Cs2ZnS2 (Ibam)

Cs2ZnS2 was derived from Cs2MnS2 (Ibam) by replacing Mn by Zn.

The geometry is from LDA (VASP, 500 eV cutoff) under symmetry constraints. Values from the machine-learned potential PET-OMat-S follow a separate relaxation.

Computing times, on virtual CPUs of a shared server
Method | k-points | One run
LDA (VASP) | 5×5×5 | 4.2 min on 2 CPUs
PET-OMat-S | n/a | under 1 s on 1 CPU
One run is the wall time to compute the 10-atom cell from scratch, at fixed geometry with those k-points, plus any analysis of its bands, orbitals and charges, which differs between methods.

The formation energy's elemental references include the S8 molecule.

data_Cs2ZnS2
_symmetry_space_group_name_H-M 'Ibam'
_symmetry_Int_Tables_number 72
_cell_length_a 7.002
_cell_length_b 13.543
_cell_length_c 6.237
_cell_angle_alpha 90
_cell_angle_beta 90
_cell_angle_gamma 90
loop_
_atom_site_label
_atom_site_fract_x
_atom_site_fract_y
_atom_site_fract_z
S1 0.1741 0.4063 0
Zn1 0 0.5 0.25
Cs1 0.1671 0.1487 0

Property | LDA | PET-OMat-S
Band gap (eV) | 2.69 | n/a
Formation energy (eV/atom) | −1.197 | −1.068
Volume per atom (Å³) | 29.57 | 33.43
Bulk modulus (GPa) | n/a | 18
Harmonic-mean electron mass (m_e) | 0.264 | n/a

In LDA the gap is indirect; the valence edge is mainly S p; the conduction edge is mainly S s and Cs s.

At 0 K, PET-OMat-S finds no imaginary vibration in a supercell of 80 atoms.